Tetragonal Ag9Cu from first principles

The starting structure is a calculated one from the Open Quantum Materials Database.

Structure relaxed by r2SCAN in our DFT code. Relaxed separately: PBEsol (our DFT code) and the machine-learned potential PET-OMAD-S.

Computing times, on virtual CPUs of a shared AMD EPYC server
Method | k-points | One run
r2SCAN (our DFT code) | 12×12×2 | 96 s on 1 CPU
r2SCAN (VASP) | 12×12×2 | not given
PBEsol (our DFT code) | 12×12×2 | 45 s on 1 CPU
HSE06 (our DFT code) | 11×11×2 | 51 s on 8 CPUs
HSE03 (our DFT code) | 11×11×2 | 40 s on 8 CPUs
PET-OMAD-S | n/a | under 1 s on 1 CPU
One run is the wall time to compute the 10-atom cell from scratch, at fixed geometry with those k-points, plus any analysis of its bands, orbitals and charges, which differs between methods.

The density of states is a broadened average over interpolated bands, and can be 20% or more from the value at the Fermi level itself.

data_Ag9Cu
_symmetry_space_group_name_H-M 'P4/mmm'
_symmetry_Int_Tables_number 123
_cell_length_a 2.903
_cell_length_b 2.903
_cell_length_c 19.839
_cell_angle_alpha 90
_cell_angle_beta 90
_cell_angle_gamma 90
loop_
_atom_site_label
_atom_site_fract_x
_atom_site_fract_y
_atom_site_fract_z
Cu1 0 0 0
Ag1 0.5 0.5 0.5
Ag2 0 0 0.1904
Ag3 0 0 0.397
Ag4 0.5 0.5 0.0868
Ag5 0.5 0.5 0.2937

Formation energy (eV/atom): r2SCAN gives 0.025, PBEsol gives 0.022, PET-OMAD-S gives 0.022
Volume per atom (Å³): r2SCAN gives 16.72, PBEsol gives 16.14, PET-OMAD-S gives 16.09
Bulk modulus (GPa): PBEsol gives 123, PET-OMAD-S gives 117
Density of states at E_F (states/eV per atom): r2SCAN gives 0.26, PBEsol gives 0.28
Shear modulus (GPa): PBEsol gives 39, PET-OMAD-S gives 39
Debye temperature from elasticity (K): PBEsol gives 252, PET-OMAD-S gives 252
Highest phonon at Γ (cm⁻¹): PBEsol gives 199, PET-OMAD-S gives 200

It has no band gap in r2SCAN. It has none in HSE06 or HSE03 either.

At 0 K, PBEsol finds no imaginary vibration at the zone centre. In r2SCAN it is unstable against its elements.